CuNiZn2S8 (P-1)

CuNiZn2S8 was modelled from NiZnS4 (P21; itself made from CuS2 by substitution) by replacing 50% of the Ni by Cu in an ordered pattern.

How was it computed?
r2SCAN: meta-GGA DFT (VASP), gave the structure
PBEsol: plane-wave DFT (VASP), relaxed for itself
PET-OMat-S: machine-learned potential, relaxed for itself

Computing times, on virtual CPUs of a shared Intel Xeon server
Method | k-points | One run
r2SCAN (VASP) | 6×6×6 | 7.8 min on 16 CPUs
PBEsol (VASP) | 6×6×6 | 2.8 min on 8 CPUs
revTPSS (VASP) | 6×6×6 | 6.2 min on 12 CPUs
PET-OMat-S | n/a | under 1 s on 1 CPU
One run is the wall time to compute the 12-atom cell from scratch, at fixed geometry with those k-points, plus any analysis of its bands, orbitals and charges, which differs between methods.

The properties listed below are for a state with no moment on Ni. The formation energy's elemental references include the S8 molecule. The density of states is a broadened average over interpolated bands, and can be 20% or more from the value at the Fermi level itself.

Where are the atoms?
The crystal is triclinic, P-1 (No. 2), with a = 5.759 Å, b = 5.840 Å, c = 5.870 Å, α = 89.7°, β = 89.7°, γ = 89.7°. Its sites are S 2i (0.111, 0.596, 0.596), 2i (0.119, 0.909, 0.094), 2i (0.409, 0.385, 0.097), 2i (0.411, 0.101, 0.613); Cu 1h (1/2, 1/2, 1/2); Ni 1d (1/2, 0, 0); Zn 1c (0, 1/2, 0), 1b (0, 0, 1/2).

What is known of its stability?
At 0 K, local-orbital PBEsol in the program SIESTA finds no imaginary vibration at the zone centre. Its r2SCAN energy of mixing from NiZnS4 and CuZnS4 in the P21/c structure is −4 meV/atom.

What does the calculation predict?
Property | r2SCAN | PBEsol | PET-OMat-S
Formation energy (eV/atom) | −0.378 | −0.344 | −0.265
Volume per atom (Å³) | 16.45 | 15.89 | 16.81
Bulk modulus (GPa) | n/a | n/a | 74
Density of states within 0.4 eV of E_F (states/eV per atom) | 0.37 | 0.39 | n/a

It has no band gap in r2SCAN, and the states at the Fermi level are mainly Ni d and S p. Local-orbital PBEsol in the program SIESTA disagrees on the bulk modulus, giving 101 GPa. r2SCAN in the program GPAW has no result, as it didn't converge within the allowed steps.